Relaxed structures from a DFT study of Gd on Ga's site in GaAs (F-43m); neutral

They can include metastable forms, forms that only their symmetry keeps from distorting, and reference structures, such as a clean host or a free molecule. Many lattices were held, and may come from another functional.

A supercell with the defect (32 As, 31 Ga and 1 Gd atoms), relaxed in r2SCAN:
64
Lattice="0 11.3437 0 -11.3437 0 0 0 0 11.3437" pbc="T T T"
As -4.269 1.4 1.404
As -1.433 4.235 1.404
As -7.077 4.264 1.411
As -4.295 7.046 1.412
As -9.94 7.072 1.404
As -7.105 9.908 1.404
As -9.786 1.554 1.559
As -1.586 9.754 1.558
Ga -5.683 2.819 2.823
Ga -8.522 5.658 2.823
Ga -2.85 5.651 2.823
Ga -5.69 8.49 2.823
Ga -0.007 2.866 2.871
Ga -0.022 8.442 2.87
Ga -8.474 11.333 2.871
Ga -2.899 11.318 2.87
As -1.433 1.4 4.24
As -4.268 4.236 4.24
As -7.105 7.072 4.24
As -9.94 9.908 4.24
As -7.078 1.407 4.267
As -9.934 4.263 4.267
As -1.439 7.046 4.267
As -4.296 9.902 4.267
Ga -8.522 2.819 5.662
Ga -2.85 2.819 5.655
Ga -5.686 5.654 5.658
Ga -0.014 5.655 5.659
Ga -8.522 8.491 5.655
Ga -2.851 8.49 5.662
Ga -5.686 11.327 5.658
Ga -0.015 11.326 5.658
As -4.295 1.408 7.05
As -1.439 4.264 7.049
As -9.933 7.046 7.05
As -7.077 9.902 7.049
As -9.941 1.4 7.076
As -7.105 4.236 7.076
As -4.268 7.072 7.076
As -1.433 9.908 7.077
Ga -0.023 2.866 8.446
Ga -0.008 8.441 8.446
Ga -8.475 11.318 8.446
Ga -2.899 11.333 8.446
Ga -5.69 2.819 8.494
Ga -8.522 5.651 8.494
Ga -2.851 5.658 8.494
Ga -5.683 8.49 8.494
As -1.587 1.554 9.757
As -9.787 9.754 9.759
As -7.105 1.4 9.912
As -9.941 4.235 9.912
As -4.296 4.263 9.906
As -7.078 7.045 9.906
As -1.433 7.072 9.912
As -4.268 9.908 9.912
Ga -8.474 2.866 11.338
Ga -2.899 2.866 11.322
Ga -5.686 5.655 11.331
Ga -0.015 5.654 11.33
Ga -8.475 8.442 11.323
Ga -2.898 8.442 11.338
Ga -5.687 11.326 11.33
Gd -0.015 11.327 11.33

A supercell with the defect (108 As, 107 Ga and 1 Gd atoms), relaxed in r2SCAN:
216
Lattice="0 17.0155 0 -17.0155 0 0 0 0 17.0155" pbc="T T T"
Ga -11.341 0 0
Ga -5.674 0 0
Gd 0 0 0
Ga -8.508 2.839 0
Ga -14.123 2.893 0.009
Ga -5.698 5.698 0.002
Ga 0 5.675 0
Ga -14.177 8.508 0
Ga -8.508 8.508 0
Ga -2.839 8.508 0
Ga -11.317 11.318 0.002
Ga 0 11.341 0
Ga -2.893 14.123 0.009
Ga -8.508 14.177 0
As -9.924 1.418 1.419
As -4.256 1.419 1.419
As -12.718 4.297 1.424
As -7.093 4.257 1.42
As -1.419 4.256 1.419
As -15.597 7.091 1.419
As -9.914 7.102 1.424
As -4.258 7.093 1.42
As -12.758 9.922 1.42
As -7.102 9.914 1.424
As -1.419 9.924 1.419
As -4.297 12.718 1.424
As -15.597 12.759 1.419
As -9.923 12.758 1.42
As -12.76 15.596 1.419
As -7.092 15.597 1.419
As -15.438 1.578 1.578
As -1.578 15.437 1.578
Ga -8.508 0 2.839
Ga -11.335 2.84 2.839
Ga -5.674 2.837 2.837
Ga -14.176 5.681 2.839
Ga -8.506 5.674 2.84
Ga -2.837 5.674 2.837
Ga -11.342 8.509 2.84
Ga -5.673 8.507 2.84
Ga 0 8.508 2.839
Ga -14.179 11.341 2.837
Ga -8.509 11.342 2.84
Ga -2.839 11.335 2.839
Ga -11.341 14.179 2.837
Ga -5.68 14.176 2.839
Ga -14.123 0.01 2.893
Ga -17.006 2.893 2.893
Ga -0.009 14.123 2.893
Ga -2.893 17.006 2.893
As -12.718 1.423 4.297
As -7.093 1.42 4.258
As -1.419 1.419 4.256
As -15.592 4.297 4.297
As -9.922 4.258 4.259
As -4.254 4.254 4.254
As -12.757 7.093 4.259
As -7.09 7.089 4.257
As -1.42 7.093 4.258
As -15.595 9.922 4.258
As -9.926 9.926 4.257
As -4.259 9.922 4.259
As -1.424 12.718 4.297
As -12.761 12.761 4.254
As -7.094 12.757 4.259
As -15.597 15.596 4.256
As -9.923 15.595 4.258
As -4.297 15.592 4.297
Ga -5.698 0.003 5.698
Ga 0 0 5.674
Ga -14.176 2.84 5.68
Ga -8.506 2.84 5.673
Ga -2.837 2.837 5.674
Ga -11.342 5.674 5.674
Ga -5.672 5.672 5.672
Ga -0.002 5.698 5.698
Ga -14.175 8.509 5.673
Ga -8.508 8.508 5.673
Ga -2.84 8.507 5.673
Ga -17.013 11.318 5.698
Ga -11.343 11.344 5.672
Ga -5.674 11.342 5.674
Ga -14.179 14.179 5.674
Ga -8.509 14.176 5.673
Ga -2.839 14.176 5.68
Ga -11.317 17.013 5.698
As -15.597 1.418 7.092
As -9.914 1.424 7.102
As -4.258 1.42 7.093
As -12.757 4.258 7.094
As -7.09 4.257 7.09
As -1.42 4.257 7.093
As -15.592 7.102 7.102
As -9.925 7.091 7.091
As -4.257 7.089 7.09
As -12.759 9.926 7.09
As -7.091 9.924 7.091
As -1.424 9.914 7.102
As -15.595 12.758 7.093
As -9.926 12.758 7.09
As -4.259 12.757 7.094
As -12.758 15.595 7.093
As -7.102 15.591 7.102
As -1.419 15.597 7.092
Ga -14.177 0 8.508
Ga -8.508 0 8.508
Ga -2.839 0 8.508
Ga -11.342 2.84 8.509
Ga -5.673 2.84 8.506
Ga 0 2.839 8.508
Ga -14.175 5.674 8.509
Ga -8.508 5.673 8.508
Ga -2.84 5.674 8.506
Ga -11.342 8.508 8.508
Ga -5.673 8.508 8.508
Ga 0 8.508 8.508
Ga -14.175 11.342 8.506
Ga -8.508 11.342 8.508
Ga -2.84 11.342 8.509
Ga -11.342 14.176 8.506
Ga -5.673 14.176 8.509
Ga 0 14.177 8.508
As -12.758 1.42 9.923
As -7.102 1.424 9.914
As -1.419 1.418 9.924
As -15.595 4.257 9.923
As -9.926 4.257 9.926
As -4.259 4.258 9.922
As -12.759 7.089 9.926
As -7.091 7.091 9.925
As -1.424 7.102 9.914
As -15.592 9.914 9.914
As -9.925 9.924 9.925
As -4.257 9.926 9.926
As -12.757 12.757 9.922
As -7.09 12.758 9.926
As -1.42 12.758 9.923
As -15.597 15.597 9.924
As -9.914 15.591 9.914
As -4.258 15.595 9.923
Ga -11.317 0.003 11.317
Ga 0 0 11.341
Ga -14.179 2.837 11.341
Ga -8.509 2.84 11.342
Ga -2.839 2.84 11.335
Ga -17.013 5.698 11.317
Ga -11.343 5.672 11.343
Ga -5.674 5.674 11.342
Ga -14.175 8.507 11.342
Ga -8.508 8.508 11.342
Ga -2.84 8.509 11.342
Ga -11.342 11.342 11.342
Ga -5.672 11.344 11.343
Ga -0.002 11.318 11.317
Ga -14.176 14.176 11.335
Ga -8.506 14.176 11.342
Ga -2.837 14.179 11.341
Ga -5.698 17.013 11.317
As -4.297 1.423 12.718
As -1.424 4.297 12.718
As -15.592 12.718 12.718
As -12.718 15.592 12.718
As -15.597 1.419 12.76
As -9.923 1.42 12.758
As -12.761 4.254 12.762
As -7.094 4.258 12.757
As -15.595 7.093 12.758
As -9.926 7.089 12.759
As -4.259 7.093 12.757
As -12.757 9.922 12.757
As -7.09 9.926 12.759
As -1.42 9.922 12.758
As -9.922 12.757 12.757
As -4.254 12.761 12.762
As -7.093 15.595 12.758
As -1.419 15.596 12.76
Ga -2.893 0.01 14.123
Ga -0.009 2.893 14.123
Ga -17.006 14.123 14.123
Ga -14.123 17.006 14.123
Ga -8.508 0 14.177
Ga -11.341 2.837 14.179
Ga -5.68 2.84 14.176
Ga -14.179 5.674 14.179
Ga -8.509 5.674 14.175
Ga -2.839 5.681 14.176
Ga -11.342 8.507 14.175
Ga -5.673 8.509 14.175
Ga 0 8.508 14.177
Ga -14.176 11.335 14.176
Ga -8.506 11.342 14.175
Ga -2.837 11.341 14.179
Ga -11.335 14.176 14.176
Ga -5.674 14.179 14.179
As -1.578 1.578 15.438
As -15.438 15.437 15.438
As -12.76 1.419 15.597
As -7.092 1.418 15.597
As -15.597 4.256 15.597
As -9.923 4.257 15.595
As -4.297 4.297 15.592
As -12.758 7.093 15.595
As -7.102 7.102 15.592
As -1.419 7.091 15.597
As -15.597 9.924 15.597
As -9.914 9.914 15.592
As -4.258 9.922 15.595
As -12.718 12.718 15.592
As -7.093 12.758 15.595
As -1.419 12.759 15.597
As -9.924 15.597 15.597
As -4.256 15.596 15.597
Ga -2.893 2.893 17.006
Ga -11.317 5.698 17.013
Ga -5.698 11.318 17.013
Ga -14.123 14.123 17.006

A supercell with the defect (32 As, 31 Ga and 1 Gd atoms), relaxed in HSE06 with r2SCAN's correction to the forces for the k-mesh:
64
Lattice="0 11.3332 0 -11.3332 0 0 0 0 11.3332" pbc="T T T"
Ga -5.668 -0.001 0
Gd -0.001 0 0
Ga -8.453 2.88 0.007
Ga -5.667 5.667 0.001
Ga -0.001 5.665 0
Ga -2.881 8.452 0.006
As -4.25 1.416 1.416
As -1.417 4.249 1.416
As -7.057 4.276 1.423
As -9.916 7.083 1.416
As -4.275 7.058 1.423
As -7.084 9.916 1.416
As -9.764 1.569 1.568
As -1.568 9.765 1.568
Ga -5.664 2.833 2.834
Ga -8.5 5.669 2.834
Ga -2.834 5.663 2.834
Ga -5.67 8.499 2.834
Ga -8.453 0.005 2.881
Ga -11.328 2.88 2.881
Ga -0.006 8.452 2.881
Ga -2.881 11.326 2.881
As -1.417 1.416 4.25
As -4.25 4.25 4.249
As -7.083 7.083 4.249
As -9.916 9.916 4.25
As -7.057 1.424 4.275
As -9.91 4.276 4.276
As -1.423 7.058 4.275
As -4.276 9.91 4.275
Ga -5.667 0 5.667
Ga -0.001 -0.001 5.667
Ga -8.5 2.833 5.67
Ga -2.834 2.834 5.664
Ga -5.667 5.666 5.667
Ga 0 5.667 5.667
Ga -8.5 8.499 5.664
Ga -2.834 8.499 5.669
As -9.916 1.416 7.083
As -4.276 1.424 7.057
As -7.083 4.25 7.083
As -1.423 4.276 7.057
As -9.909 7.058 7.057
As -4.25 7.083 7.083
As -7.057 9.91 7.057
As -1.417 9.916 7.083
Ga -2.882 0.005 8.452
Ga -5.67 2.833 8.5
Ga -0.007 2.88 8.452
Ga -8.5 5.663 8.5
Ga -2.834 5.669 8.5
Ga -11.328 8.451 8.453
Ga -5.664 8.499 8.5
Ga -8.453 11.325 8.453
As -1.569 1.569 9.763
As -9.765 9.764 9.764
As -7.084 1.416 9.916
As -9.916 4.249 9.916
As -4.276 4.276 9.909
As -7.057 7.057 9.909
As -1.417 7.083 9.916
As -4.25 9.916 9.916
Ga -2.882 2.88 11.327
Ga -8.453 8.451 11.327

A supercell with the defect (32 As, 31 Ga and 1 Gd atoms), relaxed in PBEsol with r2SCAN's correction to the forces for the k-mesh:
64
Lattice="0 11.3667 0 -11.3667 0 0 0 0 11.3667" pbc="T T T"
Ga -5.684 0 0
Gd 0 0 0
Ga -8.478 2.888 0.006
Ga -5.684 5.683 0
Ga 0 5.683 0
Ga -2.889 8.478 0.006
As -4.262 1.421 1.42
As -7.078 4.289 1.428
As -1.42 4.262 1.42
As -9.946 7.105 1.42
As -4.288 7.079 1.428
As -7.104 9.946 1.42
As -9.797 1.569 1.569
As -1.569 9.798 1.569
Ga -5.68 2.841 2.842
Ga -8.526 5.686 2.842
Ga -2.842 5.68 2.842
Ga -5.687 8.525 2.842
Ga -8.478 0.005 2.889
Ga -11.362 2.888 2.889
Ga -0.006 8.478 2.889
Ga -2.889 11.361 2.889
As -7.078 1.428 4.288
As -1.42 1.421 4.262
As -9.938 4.289 4.288
As -4.262 4.263 4.262
As -7.104 7.105 4.262
As -1.428 7.079 4.288
As -9.946 9.946 4.262
As -4.288 9.939 4.288
Ga -5.684 0 5.684
Ga 0 0 5.684
Ga -8.526 2.841 5.687
Ga -2.842 2.841 5.68
Ga -5.684 5.683 5.684
Ga 0 5.683 5.684
Ga -8.526 8.525 5.68
Ga -2.842 8.525 5.687
As -9.946 1.421 7.104
As -4.288 1.428 7.078
As -7.104 4.263 7.104
As -1.428 4.289 7.078
As -9.938 7.079 7.078
As -4.262 7.105 7.104
As -7.078 9.939 7.078
As -1.42 9.946 7.104
Ga -2.889 0.005 8.478
Ga -5.687 2.841 8.526
Ga -0.006 2.888 8.478
Ga -8.526 5.68 8.526
Ga -2.842 5.686 8.526
Ga -11.362 8.478 8.478
Ga -5.68 8.525 8.526
Ga -8.478 11.361 8.478
As -1.569 1.569 9.797
As -9.797 9.798 9.797
As -7.104 1.421 9.946
As -9.946 4.262 9.946
As -4.288 4.289 9.938
As -7.078 7.079 9.938
As -1.42 7.105 9.946
As -4.262 9.946 9.946
Ga -2.889 2.888 11.362
Ga -8.478 8.478 11.362
